Relaxed structures: TaMoS2Se2

A uniaxial stress strained TaMoS2Se2 along [1-100]. Positive strain is tensile. Indices refer to the conventional cell of the ordered crystal (P-6m2). The atoms and the rest of the lattice relaxed, so that the only stress is the imposed one.

TaMoS2Se2 (P-6m2), -1.5% uniaxial strain along [1-100], relaxed in PBE+D3(BJ) (VASP):
{"group": "Amm2", "cell": {"a": 12.327, "b": 3.303, "c": 5.612}, "sites": [["Mo", "2b", 0.5, 0, 0.3333], ["S", "4c", 0.1279, 0, 0.3319], ["Se", "4c", 0.364, 0, 0.6681], ["Ta", "2a", 0, 0, 0.6667]]}

TaMoS2Se2 (P-6m2), +1.5% uniaxial strain along [1-100], relaxed in PBE+D3(BJ) (VASP):
{"group": "Amm2", "cell": {"a": 12.287, "b": 3.278, "c": 5.783}, "sites": [["Mo", "2b", 0.5, 0, 0.6669], ["S", "4c", 0.1273, 0, 0.6652], ["Se", "4c", 0.3647, 0, 0.3349], ["Ta", "2a", 0, 0, 0.333]]}

TaMoS2Se2 (P-6m2), +3% uniaxial strain along [1-100], relaxed in PBE+D3(BJ) (VASP):
{"group": "Amm2", "cell": {"a": 12.265, "b": 3.267, "c": 5.869}, "sites": [["Mo", "2b", 0.5, 0, 0.668], ["S", "4c", 0.127, 0, 0.663], ["Se", "4c", 0.365, 0, 0.3371], ["Ta", "2a", 0, 0, 0.3319]]}

TaMoS2Se2 (P-6m2), +3% uniaxial strain along [1-100], other dimensions held, relaxed in PBE+D3(BJ) (VASP):
{"group": "Amm2", "cell": {"a": 12.308, "b": 3.289, "c": 5.869}, "sites": [["Mo", "2b", 0.5, 0, 0.6678], ["S", "4c", 0.1263, 0, 0.6636], ["Se", "4c", 0.3658, 0, 0.3364], ["Ta", "2a", 0, 0, 0.3321]]}
